Relaxed structures from a DFT study of Re on Si's site in Si3N4 (P63/m)

They can include metastable forms and reference structures, such as a clean host or a free molecule. Learned potentials proposed many of the starting structures, and made any amorphous part.

A periodic cell (N48ReSi35, charge +3), relaxed in r2SCAN:
84
Lattice="3.8028 -6.5866 5.8122 -7.6055 0 5.8122 -3.8028 -6.5866 -5.8122" pbc="T T T"
N -2.759 -8.794 -2.176
N -6.201 -6.399 -2.152
N -2.437 -4.613 -2.159
Si -3.992 -3.883 -2.059
N -1.077 -11.018 -0.855
Si -3.587 -9.281 -0.74
N -5.141 -8.544 -0.709
N -9.023 -6.789 -0.725
N -1.433 -6.782 -0.727
Si -6.216 -5.443 -0.7
Si -1.584 -5.044 -0.697
N -4.83 -4.403 -0.677
N -1.371 -1.973 -0.734
Re -0.323 -10.495 0.728
N -2.674 -8.893 0.73
N -7.593 -8.774 0.733
N 0.044 -8.702 0.717
Si -6.003 -8.103 0.728
Si -8.979 -7.749 0.725
Si -1.443 -7.664 0.73
N -6.199 -6.384 0.738
N -2.427 -4.605 0.742
N -3.789 -2.192 0.721
Si -2.19 -1.544 0.73
Si -4.01 -3.904 0.766
Si -2.549 -12.099 2.214
N -3.833 -10.985 2.184
Si -3.592 -9.277 2.195
N -5.15 -8.543 2.174
N -9.033 -6.789 2.179
N -1.425 -6.784 2.185
Si -6.207 -5.434 2.18
Si 1.379 -5.414 2.164
Si -1.592 -5.043 2.191
N -7.6 -4.387 2.171
N -4.831 -4.395 2.193
N 0.002 -4.39 2.186
Si -7.366 -2.672 2.18
Si 0.222 -2.676 2.174
N -1.359 -1.966 2.187
N -1.081 -11.025 2.308
Si -9.145 -5.085 2.262
Si -7.793 -10.454 3.512
N -6.248 -11.205 3.615
N -2.762 -8.788 3.631
N 0.004 -8.78 3.595
Si -5.99 -8.081 3.622
Si 1.609 -8.12 3.625
Si -8.999 -7.739 3.634
Si -1.385 -7.738 3.636
N -6.2 -6.374 3.632
N 1.409 -6.399 3.603
N -2.435 -4.612 3.633
Si -4.016 -3.904 3.633
N -6.582 -2.169 3.629
N -3.79 -2.191 3.644
Si -2.193 -1.543 3.646
Si -5.176 -1.164 3.627
N -7.594 -8.762 3.651
Si -5.348 -11.677 5.004
N -3.8 -10.977 5.088
Si -3.568 -9.262 5.087
N -5.164 -8.567 5.076
N -1.379 -6.793 5.083
Si 1.258 -5.511 5.053
Si -6.221 -5.408 5.067
Si -1.624 -5.075 5.079
N -7.606 -4.383 5.079
N -4.831 -4.392 5.069
N -0.025 -4.401 5.089
Si -7.384 -2.667 5.084
N -6.237 -11.213 6.539
N -2.777 -8.755 6.536
Si -5.888 -8.025 6.528
Si -1.367 -7.745 6.537
N -6.182 -6.354 6.525
N 1.445 -6.376 6.538
N -2.447 -4.623 6.525
Si -4.021 -3.898 6.5
N -6.579 -2.173 6.537
N -4.83 -4.396 7.947
N -5.17 -8.577 7.979
N -1.377 -6.792 7.989
Si -1.623 -5.082 7.962

A periodic cell (N48ReSi35, charge +1, atomic moments summing to 1.8 μB), relaxed in r2SCAN:
84
Lattice="3.8028 -6.5866 5.8122 -7.6055 0 5.8122 -3.8028 -6.5866 -5.8122" pbc="T T T"
N -2.762 -8.781 -2.18
N -2.413 -4.589 -2.163
N -6.24 -6.418 -2.139
Si -4.003 -3.932 -2.087
N -1.075 -11.089 -0.92
Si -3.569 -9.299 -0.741
N -5.128 -8.548 -0.706
N -9.018 -6.792 -0.73
N -1.458 -6.762 -0.739
Si -6.233 -5.447 -0.703
Si -1.581 -5.03 -0.716
N -4.825 -4.432 -0.669
N -1.373 -1.968 -0.736
Re -0.4 -10.382 0.728
N -2.635 -8.909 0.729
N -7.59 -8.776 0.725
N 0.04 -8.567 0.722
Si -5.997 -8.106 0.731
Si -8.977 -7.736 0.725
Si -1.422 -7.631 0.728
N -6.203 -6.39 0.744
N -2.416 -4.591 0.739
N -3.794 -2.199 0.725
Si -2.2 -1.53 0.727
Si -4.012 -3.913 0.759
Si -2.493 -12.085 2.22
Si -5.409 -11.671 2.162
N -3.821 -10.999 2.172
Si -3.574 -9.3 2.195
N -5.133 -8.545 2.172
N -9.018 -6.788 2.182
N -1.467 -6.767 2.199
Si -6.225 -5.434 2.184
Si 1.385 -5.415 2.166
Si -9.193 -5.064 2.201
Si -1.59 -5.033 2.194
N -7.604 -4.391 2.181
N -4.825 -4.412 2.193
N 0.006 -4.383 2.184
Si -7.377 -2.68 2.182
Si 0.224 -2.668 2.174
N -1.361 -1.965 2.185
N -1.073 -11.105 2.369
Si -7.794 -10.498 3.542
N -6.222 -11.198 3.611
N -7.59 -8.781 3.64
N -2.766 -8.794 3.634
N -0.01 -8.804 3.611
Si -5.99 -8.096 3.627
Si 1.589 -8.129 3.617
Si -8.984 -7.737 3.629
Si -1.386 -7.749 3.636
N -6.201 -6.379 3.635
N 1.355 -6.416 3.587
N -2.426 -4.596 3.64
Si -4.013 -3.905 3.63
N -6.573 -2.177 3.63
N -3.789 -2.199 3.637
Si -2.195 -1.542 3.65
Si -5.17 -1.158 3.632
Si 1.311 -5.494 5.043
Si -5.393 -11.66 5.062
N -3.805 -10.983 5.088
Si -3.575 -9.275 5.089
N -5.149 -8.542 5.077
N -1.408 -6.801 5.084
Si -6.213 -5.406 5.069
Si -1.612 -5.078 5.084
N -7.596 -4.377 5.088
N -4.82 -4.393 5.066
N -0.02 -4.412 5.085
Si -7.385 -2.66 5.082
N -6.226 -11.207 6.537
N -2.774 -8.771 6.539
Si -5.908 -8.026 6.529
Si -1.375 -7.751 6.538
N 1.413 -6.384 6.536
N -6.151 -6.335 6.522
N -2.438 -4.624 6.53
Si -4.012 -3.903 6.505
N -6.577 -2.168 6.536
N -4.822 -4.4 7.942
N -5.157 -8.55 7.983
N -1.399 -6.8 7.987

A periodic cell (N48ReSi35, charge -1), relaxed in r2SCAN:
84
Lattice="3.8028 -6.5866 5.8122 -7.6055 0 5.8122 -3.8028 -6.5866 -5.8122" pbc="T T T"
N -2.765 -8.777 -2.182
N -2.363 -4.559 -2.155
N -6.274 -6.432 -2.144
Si -3.981 -3.977 -2.104
N -1.048 -11.165 -0.992
Si -3.56 -9.307 -0.736
N -5.128 -8.55 -0.712
N -9.016 -6.793 -0.73
N -1.48 -6.759 -0.745
Si -6.229 -5.452 -0.72
Si -1.561 -5.034 -0.723
N -4.798 -4.466 -0.658
N -1.366 -1.975 -0.737
Re -0.548 -10.291 0.727
N -2.66 -8.883 0.724
N -7.582 -8.776 0.716
N 0.056 -8.473 0.73
Si -5.988 -8.107 0.73
Si -8.973 -7.728 0.728
Si -1.401 -7.647 0.728
N -6.199 -6.394 0.743
N -2.391 -4.586 0.741
N -3.793 -2.215 0.729
Si -2.201 -1.532 0.723
Si -3.997 -3.93 0.755
Si -2.437 -12.056 2.196
Si -5.383 -11.669 2.168
N -3.805 -11.003 2.159
Si -3.561 -9.31 2.185
N -5.128 -8.545 2.174
N -9.005 -6.791 2.187
N -1.501 -6.768 2.208
Si -6.226 -5.438 2.185
Si 1.413 -5.421 2.182
Si -9.219 -5.048 2.163
Si -1.576 -5.044 2.197
N -7.594 -4.396 2.189
N -4.808 -4.431 2.193
N 0.021 -4.39 2.182
Si -7.372 -2.689 2.184
Si 0.229 -2.673 2.177
N -1.36 -1.976 2.183
N -1.017 -11.209 2.432
N -6.178 -11.177 3.603
Si -7.773 -10.53 3.564
N -7.584 -8.792 3.635
N -2.762 -8.804 3.631
N -0.007 -8.829 3.629
Si -5.988 -8.109 3.636
Si 1.582 -8.136 3.613
Si -1.376 -7.768 3.627
Si -8.975 -7.744 3.634
N -6.188 -6.384 3.64
N 1.323 -6.432 3.587
N -2.412 -4.593 3.641
Si -3.999 -3.907 3.624
N -6.559 -2.188 3.634
N -3.787 -2.204 3.626
Si -2.194 -1.535 3.645
Si -5.163 -1.153 3.635
Si -5.419 -11.639 5.105
N -3.795 -10.99 5.09
Si -3.569 -9.287 5.085
N -5.124 -8.528 5.078
N -1.423 -6.814 5.081
Si 1.356 -5.466 5.057
Si -6.188 -5.411 5.078
Si -1.596 -5.087 5.083
N -7.571 -4.383 5.102
N -4.799 -4.39 5.059
N -0.019 -4.415 5.08
Si -7.379 -2.664 5.084
N -6.227 -11.188 6.54
N -2.762 -8.787 6.539
Si -5.915 -8.034 6.535
Si -1.37 -7.76 6.536
N 1.382 -6.409 6.531
N -6.086 -6.32 6.526
N -2.422 -4.628 6.528
Si -3.995 -3.906 6.507
N -6.571 -2.171 6.538
N -4.798 -4.398 7.934
N -5.13 -8.534 7.991
N -1.413 -6.807 7.983

A periodic cell (N48ReSi35, charge -3), relaxed in r2SCAN:
84
Lattice="3.8028 -6.5866 5.8122 -7.6055 0 5.8122 -3.8028 -6.5866 -5.8122" pbc="T T T"
N -2.798 -8.728 -2.172
N -6.254 -6.394 -2.162
N -2.389 -4.564 -2.177
Si -3.618 -9.258 -0.725
N -5.201 -8.526 -0.724
N -1.442 -6.753 -0.734
N -8.952 -6.745 -0.728
Si -6.2 -5.417 -0.743
Si -1.587 -5.035 -0.731
N -4.768 -4.455 -0.721
N -1.432 -2 -0.7
Re -0.538 -11.027 0.16
N -0.04 -8.756 0.657
N -7.618 -8.75 0.72
N -2.815 -8.721 0.71
Si -6.025 -8.073 0.736
Si -8.994 -7.682 0.725
Si -1.358 -7.749 0.709
N -6.202 -6.349 0.744
N -2.413 -4.601 0.739
Si -4.014 -3.949 0.726
N -3.852 -2.25 0.731
Si -2.282 -1.544 0.747
N -3.807 -10.955 2.122
Si -2.434 -12.01 2.166
Si -5.379 -11.632 2.153
Si -3.587 -9.253 2.167
N -5.163 -8.507 2.177
N -1.433 -6.776 2.174
N -9.034 -6.744 2.181
Si -6.22 -5.405 2.205
Si 1.412 -5.409 2.245
Si -1.583 -5.059 2.185
Si -9.166 -4.994 2.159
N -4.809 -4.421 2.186
N 0.004 -4.37 2.198
Si 0.205 -2.655 2.19
Si -7.414 -2.633 2.199
N -1.398 -1.975 2.189
N -1.07 -11.054 2.287
N -7.551 -4.349 2.263
N -7.587 -8.692 3.547
N -6.111 -11.11 3.579
Si -0.202 -10.511 3.591
N -0.015 -8.774 3.646
N -2.798 -8.729 3.623
Si -6.003 -8.062 3.64
Si -8.985 -7.703 3.627
Si -1.387 -7.736 3.617
N -2.472 -4.619 3.618
Si -4.037 -3.895 3.639
N -3.832 -2.184 3.621
Si -2.241 -1.501 3.639
Si -5.2 -1.109 3.649
Si -7.732 -10.438 3.742
Si 1.564 -8.065 3.655
N -6.175 -6.337 3.664
N 1.337 -6.349 3.697
N -6.605 -2.131 3.661
N -3.724 -10.939 5.031
Si -5.353 -11.571 5.095
Si -3.593 -9.233 5.085
N -5.161 -8.503 5.086
N -1.464 -6.792 5.08
Si -6.225 -5.413 5.137
Si -1.663 -5.069 5.078
N -7.6 -4.359 5.125
N -4.832 -4.375 5.105
N -0.122 -4.363 5.061
Si -7.422 -2.632 5.107
Si 1.295 -5.376 5.223
N -7.813 -12.603 5.452
N -5.957 -11.006 6.548
Si -6.087 -8.15 6.543
Si -1.378 -7.733 6.545
N -2.468 -4.611 6.535
N -2.799 -8.739 6.552
N 1.087 -6.488 6.618
N -6.175 -6.357 6.584
Si -4.035 -3.882 6.579
N -6.589 -2.146 6.552
N -5.182 -8.497 8.021
N -1.462 -6.781 7.994
N -4.797 -4.377 8.043

A periodic cell (N48ReSi35, charge -2, atomic moments summing to 2.5 μB), relaxed in r2SCAN:
84
Lattice="3.8028 -6.5866 5.8122 -7.6055 0 5.8122 -3.8028 -6.5866 -5.8122" pbc="T T T"
N -2.775 -8.749 -2.183
N -6.299 -6.43 -2.173
N -2.38 -4.565 -2.151
Si -3.987 -3.929 -2.067
N -1.126 -11.047 -1.122
Si -6.236 -5.45 -0.753
Si -3.56 -9.31 -0.737
N -5.127 -8.537 -0.714
N -9.031 -6.788 -0.742
N -1.476 -6.759 -0.735
Si -1.566 -5.038 -0.721
N -1.373 -1.996 -0.735
N -4.8 -4.476 -0.63
Re -0.658 -10.451 0.725
N -2.638 -8.904 0.725
N -7.584 -8.76 0.693
N 0.078 -8.506 0.726
Si -5.99 -8.091 0.726
Si -8.979 -7.714 0.722
Si -1.341 -7.674 0.73
N -6.22 -6.381 0.734
N -3.822 -2.261 0.746
Si -2.231 -1.594 0.725
N -2.389 -4.594 0.75
Si -4.01 -3.966 0.775
Si -2.411 -12.028 2.108
Si -5.393 -11.669 2.165
N -3.825 -11.003 2.158
Si -3.563 -9.315 2.185
N -5.122 -8.524 2.17
N -9.02 -6.777 2.185
N -1.492 -6.771 2.203
Si -6.249 -5.435 2.184
Si 1.442 -5.41 2.215
Si -9.248 -5.037 2.151
Si -1.561 -5.049 2.201
N -4.818 -4.452 2.208
N -7.617 -4.392 2.187
N 0.033 -4.389 2.191
Si -7.39 -2.682 2.183
Si 0.229 -2.673 2.18
N -1.369 -2 2.186
N -1.09 -11.137 2.551
Si -7.772 -10.459 3.521
N -6.199 -11.174 3.598
N -2.769 -8.792 3.633
N -7.573 -8.74 3.588
Si -5.979 -8.084 3.64
Si 1.58 -8.102 3.618
Si -1.379 -7.757 3.631
Si -8.978 -7.724 3.633
N -6.194 -6.365 3.647
N 1.341 -6.41 3.624
N -2.414 -4.601 3.64
Si -3.999 -3.914 3.62
N -6.564 -2.191 3.634
N -3.791 -2.212 3.618
Si -2.204 -1.52 3.639
Si -5.165 -1.155 3.63
N -0.003 -8.795 3.678
N -4.803 -4.38 5.049
Si -5.438 -11.632 5.103
N -3.811 -10.987 5.082
Si -3.581 -9.282 5.085
N -5.126 -8.514 5.081
N -1.443 -6.814 5.089
Si -6.186 -5.408 5.097
Si -1.591 -5.087 5.085
N -7.575 -4.384 5.107
N -0.027 -4.413 5.082
Si -7.384 -2.666 5.085
Si 1.405 -5.421 5.154
N -6.266 -11.216 6.53
N -2.771 -8.791 6.541
Si -5.956 -8.03 6.541
Si -1.372 -7.769 6.537
N 1.299 -6.507 6.532
N -6.064 -6.301 6.546
N -2.426 -4.62 6.522
Si -3.992 -3.891 6.483
N -6.576 -2.162 6.538
N -4.792 -4.359 7.897
N -5.137 -8.525 7.997
N -1.434 -6.811 7.98

A periodic cell (N48ReSi35, atomic moments summing to 0.9 μB), relaxed in r2SCAN:
84
Lattice="3.8028 -6.5866 5.8122 -7.6055 0 5.8122 -3.8028 -6.5866 -5.8122" pbc="T T T"
N -2.765 -8.774 -2.181
N -2.396 -4.577 -2.16
N -6.251 -6.422 -2.143
Si -3.99 -3.937 -2.079
N -1.079 -11.088 -0.979
Si -3.565 -9.301 -0.739
N -5.127 -8.545 -0.708
N -9.014 -6.795 -0.734
N -1.47 -6.759 -0.743
Si -6.234 -5.446 -0.71
Si -1.574 -5.031 -0.721
N -4.816 -4.44 -0.656
N -1.371 -1.971 -0.736
Re -0.515 -10.378 0.727
N -2.64 -8.907 0.728
N -7.587 -8.776 0.716
N 0.021 -8.548 0.725
Si -5.995 -8.104 0.73
Si -8.976 -7.731 0.724
Si -1.411 -7.635 0.729
N -6.204 -6.389 0.744
N -2.407 -4.586 0.74
N -3.794 -2.202 0.731
Si -2.2 -1.528 0.726
Si -4.008 -3.917 0.763
Si -2.464 -12.062 2.209
Si -5.399 -11.671 2.165
N -3.818 -11.001 2.165
Si -3.57 -9.305 2.192
N -5.13 -8.541 2.171
N -9.011 -6.789 2.183
N -1.485 -6.764 2.205
Si -6.232 -5.432 2.184
Si 1.396 -5.42 2.171
Si -9.215 -5.056 2.173
Si -1.584 -5.035 2.196
N -7.607 -4.392 2.183
N -4.821 -4.419 2.196
N 0.013 -4.385 2.184
Si -7.383 -2.682 2.182
Si 0.226 -2.669 2.175
N -1.362 -1.97 2.185
N -1.073 -11.109 2.425
Si -7.78 -10.502 3.534
N -6.206 -11.192 3.606
N -7.586 -8.779 3.624
N -2.77 -8.791 3.636
N -0.009 -8.803 3.633
Si -5.989 -8.097 3.628
Si 1.586 -8.125 3.618
Si -1.386 -7.752 3.636
Si -8.98 -7.736 3.628
N -6.198 -6.379 3.636
N 1.346 -6.418 3.59
N -2.421 -4.593 3.641
Si -4.009 -3.907 3.628
N -6.571 -2.181 3.63
N -3.788 -2.203 3.633
Si -2.195 -1.536 3.648
Si -5.168 -1.157 3.632
Si -5.413 -11.652 5.089
N -3.805 -10.985 5.088
Si -3.581 -9.279 5.088
N -5.148 -8.538 5.078
N -1.418 -6.804 5.087
Si 1.338 -5.469 5.051
Si -6.206 -5.412 5.075
Si -1.605 -5.08 5.085
N -7.586 -4.38 5.095
N -4.813 -4.395 5.063
N -0.02 -4.412 5.083
Si -7.383 -2.663 5.083
N -6.236 -11.22 6.535
N -2.774 -8.776 6.539
Si -5.939 -8.048 6.532
Si -1.378 -7.755 6.538
N 1.417 -6.389 6.534
N -6.139 -6.338 6.524
N -2.431 -4.624 6.529
Si -4.005 -3.904 6.501
N -6.575 -2.169 6.536
N -4.814 -4.399 7.929
N -5.155 -8.544 7.987
N -1.406 -6.804 7.985

A periodic cell (N48ReSi35, charge +2, atomic moments summing to 0.9 μB), relaxed in r2SCAN:
84
Lattice="3.8028 -6.5866 5.8122 -7.6055 0 5.8122 -3.8028 -6.5866 -5.8122" pbc="T T T"
N -2.761 -8.788 -2.174
N -2.429 -4.607 -2.166
N -6.207 -6.404 -2.15
Si -3.99 -3.89 -2.064
N -1.085 -11.019 -0.883
Si -3.587 -9.284 -0.738
N -5.145 -8.546 -0.712
N -9.009 -6.801 -0.731
N -1.443 -6.775 -0.731
Si -6.22 -5.442 -0.702
Si -1.585 -5.043 -0.708
N -4.826 -4.409 -0.673
N -1.369 -1.969 -0.735
Re -0.341 -10.487 0.729
N -2.687 -8.878 0.729
N -7.59 -8.779 0.729
N 0.015 -8.658 0.722
Si -6.002 -8.103 0.729
Si -8.976 -7.747 0.725
Si -1.44 -7.658 0.731
N -6.197 -6.384 0.74
N -2.42 -4.598 0.739
N -3.789 -2.19 0.722
Si -2.191 -1.533 0.727
Si -4.007 -3.904 0.764
Si -2.522 -12.084 2.217
Si -5.418 -11.671 2.158
N -3.829 -10.988 2.179
Si -3.591 -9.281 2.191
N -5.152 -8.544 2.177
N -9.019 -6.797 2.183
N -1.442 -6.775 2.192
Si -6.214 -5.432 2.182
Si 1.382 -5.415 2.163
Si -9.161 -5.086 2.23
Si -1.591 -5.04 2.192
N -7.601 -4.389 2.175
N -4.827 -4.402 2.191
N 0.004 -4.388 2.185
Si -7.375 -2.674 2.18
Si 0.225 -2.673 2.176
N -1.357 -1.965 2.184
N -1.088 -11.026 2.338
Si -7.789 -10.466 3.519
N -6.239 -11.21 3.617
N -7.59 -8.769 3.646
N -2.767 -8.787 3.63
N 0.001 -8.781 3.61
Si -5.991 -8.085 3.628
Si 1.605 -8.119 3.622
Si -8.991 -7.74 3.634
Si -1.388 -7.738 3.637
N -6.198 -6.374 3.634
N 1.396 -6.4 3.598
N -2.431 -4.606 3.636
Si -4.014 -3.907 3.63
N -6.578 -2.172 3.628
N -3.788 -2.199 3.636
Si -2.195 -1.542 3.643
Si -5.171 -1.166 3.626
Si -5.36 -11.681 5.032
Si 1.283 -5.494 5.048
N -3.798 -10.979 5.086
Si -3.575 -9.265 5.087
N -5.163 -8.558 5.079
N -1.39 -6.793 5.085
Si -6.22 -5.41 5.07
Si -1.619 -5.074 5.082
N -7.604 -4.382 5.084
N -4.826 -4.396 5.067
N -0.023 -4.404 5.088
Si -7.382 -2.666 5.082
N -6.212 -11.252 6.536
N -2.777 -8.762 6.537
Si -5.922 -8.042 6.53
Si -1.373 -7.748 6.536
N -6.178 -6.354 6.524
N 1.445 -6.37 6.537
N -2.443 -4.625 6.53
Si -4.016 -3.903 6.5
N -6.577 -2.172 6.537
N -4.825 -4.398 7.944
N -5.168 -8.566 7.981
N -1.383 -6.796 7.986

A periodic cell (N48ReSi35, charge -5), relaxed in r2SCAN:
84
Lattice="3.8028 -6.5866 5.8122 -7.6055 0 5.8122 -3.8028 -6.5866 -5.8122" pbc="T T T"
N -3.586 -6.232 -5.088
N -2.76 -8.729 -2.202
N -6.237 -6.385 -2.169
N -2.381 -4.579 -1.994
N -1.159 -10.893 -0.895
N -8.998 -6.688 -0.781
Si -3.544 -9.259 -0.74
N -5.109 -8.5 -0.737
N -1.362 -6.824 -0.703
Si -6.224 -5.399 -0.729
Si -1.547 -5.109 -0.651
N -4.792 -4.405 -0.676
N -1.333 -1.952 -0.721
Re 0.461 -10.946 0.734
N -7.497 -8.818 0.695
N 0.072 -8.798 0.746
N -2.768 -8.747 0.717
Si -6.033 -8.098 0.721
Si -1.291 -7.834 0.719
Si -9.756 -7.141 0.733
N -6.168 -6.342 0.728
Si -3.97 -3.921 0.741
N -3.733 -2.203 0.73
Si -2.147 -1.447 0.73
N -2.394 -4.649 0.79
N -3.832 -10.966 2.138
Si -2.415 -11.97 2.189
Si -3.554 -9.264 2.166
N -5.1 -8.481 2.17
N -1.364 -6.822 2.172
N -8.997 -6.687 2.243
Si -6.239 -5.405 2.176
Si -1.55 -5.108 2.205
Si -9.275 -4.893 2.218
N -4.802 -4.397 2.188
N 0.026 -4.405 2.195
N -7.575 -4.332 2.232
Si 0.238 -2.686 2.18
Si -7.337 -2.64 2.2
N -1.354 -1.965 2.192
N -1.159 -10.917 2.353
N -6.218 -11.156 3.463
Si -7.808 -10.482 3.626
Si -0.176 -10.524 3.622
N -7.556 -8.749 3.614
N -2.745 -8.734 3.622
Si -5.973 -8.08 3.609
Si 1.628 -8.086 3.638
Si -1.317 -7.772 3.615
Si -8.934 -7.714 3.593
N -6.18 -6.353 3.626
N 1.38 -6.384 3.624
N -2.424 -4.653 3.624
Si -3.998 -3.905 3.637
N -3.765 -2.2 3.615
Si -2.185 -1.501 3.649
N 0.059 -8.789 3.66
N -6.527 -2.177 3.666
Si -5.13 -1.123 3.688
Si -5.478 -11.477 5.046
N -3.776 -10.923 5.034
N -5.076 -8.444 5.046
Si -3.546 -9.231 5.072
N -1.368 -6.821 5.066
Si -6.177 -5.449 5.108
Si 1.401 -5.377 5.067
Si -1.585 -5.099 5.07
N -7.567 -4.407 5.135
N -4.8 -4.41 5.065
N -0.034 -4.378 5.061
Si -7.363 -2.692 5.105
N -2.726 -8.752 6.539
Si -5.979 -8.229 6.54
Si -1.309 -7.749 6.539
N -6.134 -6.401 6.538
N 1.277 -6.348 6.533
N -2.45 -4.729 6.476
Si -3.978 -3.841 6.52
N -6.566 -2.216 6.548
Si -1.594 -5.089 7.917
N -4.804 -4.393 7.94
N -5.063 -8.445 8.033
N -1.374 -6.818 7.991
Si -6.163 -5.439 7.976

A periodic cell (N48ReSi35, charge -5, atomic moments summing to 1.6 μB), relaxed in r2SCAN:
84
Lattice="3.8028 -6.5866 5.8122 -7.6055 0 5.8122 -3.8028 -6.5866 -5.8122" pbc="T T T"
N -3.585 -6.268 -5.067
N -2.758 -8.727 -2.203
N -6.235 -6.388 -2.171
N -2.389 -4.596 -1.983
N -1.156 -10.902 -0.878
N -8.987 -6.699 -0.777
Si -3.535 -9.262 -0.738
N -5.104 -8.503 -0.735
N -1.357 -6.823 -0.7
Si -6.227 -5.399 -0.734
N -4.796 -4.405 -0.691
N -1.346 -1.96 -0.731
Si -1.55 -5.113 -0.642
Re 0.469 -10.957 0.744
N -7.492 -8.812 0.698
N -2.751 -8.752 0.718
N 0.115 -8.754 0.749
Si -6.027 -8.096 0.724
Si -1.27 -7.835 0.722
Si -9.779 -7.149 0.736
N -6.162 -6.341 0.726
Si -3.978 -3.927 0.73
N -3.741 -2.21 0.724
Si -2.157 -1.463 0.725
N -2.398 -4.649 0.795
N -3.833 -10.974 2.13
Si -2.415 -11.98 2.184
Si -3.546 -9.272 2.166
N -5.095 -8.484 2.177
N -1.368 -6.818 2.175
N -8.97 -6.697 2.24
Si -6.244 -5.406 2.174
Si -1.554 -5.105 2.209
Si -9.287 -4.925 2.246
N -4.808 -4.396 2.184
N 0.021 -4.397 2.202
N -7.585 -4.336 2.239
Si 0.234 -2.676 2.179
Si -7.343 -2.646 2.195
N -1.365 -1.977 2.188
N -1.169 -10.914 2.334
N -6.219 -11.172 3.451
Si -0.171 -10.527 3.592
N -7.55 -8.752 3.625
N -2.751 -8.735 3.626
Si -5.971 -8.084 3.618
Si 1.619 -8.093 3.625
Si -1.321 -7.773 3.614
Si -8.928 -7.716 3.596
N -6.171 -6.352 3.632
N 1.386 -6.386 3.618
N -2.428 -4.653 3.627
Si -3.998 -3.901 3.631
N -3.765 -2.199 3.612
Si -7.794 -10.482 3.654
N 0.052 -8.791 3.654
N -6.536 -2.171 3.66
Si -2.183 -1.503 3.65
Si -5.13 -1.125 3.687
Si -5.492 -11.507 5.024
N -3.786 -10.928 5.03
Si -3.551 -9.239 5.075
N -5.086 -8.453 5.072
N -1.369 -6.822 5.066
Si -6.177 -5.416 5.093
Si 1.403 -5.387 5.069
Si -1.586 -5.099 5.069
N -7.575 -4.4 5.131
N -4.8 -4.392 5.064
N -0.031 -4.384 5.062
Si -7.37 -2.683 5.102
N -2.729 -8.757 6.539
Si -5.976 -8.094 6.539
Si -1.313 -7.754 6.536
N 1.288 -6.361 6.53
N -6.119 -6.343 6.539
N -2.455 -4.73 6.473
Si -3.977 -3.832 6.527
N -6.563 -2.231 6.545
Si -1.593 -5.096 7.907
N -5.078 -8.458 8.005
N -1.373 -6.823 7.986
Si -6.16 -5.405 7.995
N -4.798 -4.376 7.955

A periodic cell (N48ReSi35, charge -4, atomic moments summing to 0.8 μB), relaxed in r2SCAN:
84
Lattice="3.8028 -6.5866 5.8122 -7.6055 0 5.8122 -3.8028 -6.5866 -5.8122" pbc="T T T"
N -2.78 -8.705 -2.185
N -6.228 -6.383 -2.176
N -2.404 -4.605 -1.987
N -1.13 -10.94 -0.859
N -8.902 -6.712 -0.823
Si -3.574 -9.241 -0.726
N -5.179 -8.532 -0.722
N -1.345 -6.825 -0.668
Si -6.238 -5.395 -0.739
N -4.815 -4.398 -0.687
N -1.332 -1.939 -0.725
Si -1.557 -5.112 -0.639
N -7.675 -8.67 0.707
N -2.778 -8.734 0.721
Si -6.079 -8.066 0.722
Si -1.275 -7.848 0.744
Si -9.295 -7.423 0.743
N -6.181 -6.331 0.726
Si -3.99 -3.918 0.731
N -3.757 -2.196 0.718
Si -2.172 -1.471 0.723
N 0.097 -8.811 0.761
N -10.815 -6.296 0.834
N -2.41 -4.639 0.79
N -3.83 -10.963 2.123
Si -2.416 -11.975 2.185
Si -3.582 -9.256 2.157
N -5.169 -8.519 2.158
N -1.364 -6.817 2.181
Si -6.251 -5.401 2.182
Si 1.42 -5.411 2.177
Si -1.567 -5.104 2.202
N -4.822 -4.389 2.178
N 0.007 -4.393 2.205
N -7.584 -4.326 2.237
Si 0.233 -2.672 2.18
Si -7.353 -2.635 2.19
N -1.358 -1.962 2.179
N -1.136 -10.944 2.324
N -8.84 -6.708 2.297
Si -9.256 -4.957 2.27
N -6.231 -11.176 3.452
Si -7.806 -10.498 3.645
Si -0.188 -10.524 3.62
N -7.563 -8.775 3.639
N -2.781 -8.718 3.613
Si -5.992 -8.088 3.627
Si 1.612 -8.092 3.631
Si -1.341 -7.759 3.622
N -6.149 -6.354 3.635
N 1.38 -6.382 3.616
N -2.442 -4.644 3.617
Si -4.01 -3.898 3.615
N -6.543 -2.15 3.649
N -3.775 -2.195 3.589
Si -2.197 -1.497 3.632
Si -5.133 -1.113 3.627
N 0.037 -8.785 3.669
Si -8.923 -7.722 3.652
Si -5.467 -11.541 4.998
N -3.789 -10.921 5.026
Si -3.567 -9.231 5.07
N -5.114 -8.476 5.074
N -1.397 -6.789 5.069
Si -6.187 -5.418 5.091
Si 1.386 -5.386 5.066
Si -1.608 -5.059 5.065
N -7.583 -4.4 5.122
N -4.819 -4.364 5.059
N -0.037 -4.37 5.064
Si -7.364 -2.682 5.096
Re -7.128 -11.096 6.538
N -2.747 -8.749 6.529
Si -5.999 -8.115 6.541
Si -1.335 -7.745 6.516
N -6.135 -6.354 6.536
N 1.345 -6.355 6.529
N -2.469 -4.59 6.469
Si -4.05 -3.783 6.522
N -6.538 -2.275 6.544
N -1.394 -6.791 7.943
Si -1.603 -5.058 7.895
N -5.104 -8.477 8.006
N -4.825 -4.362 7.953
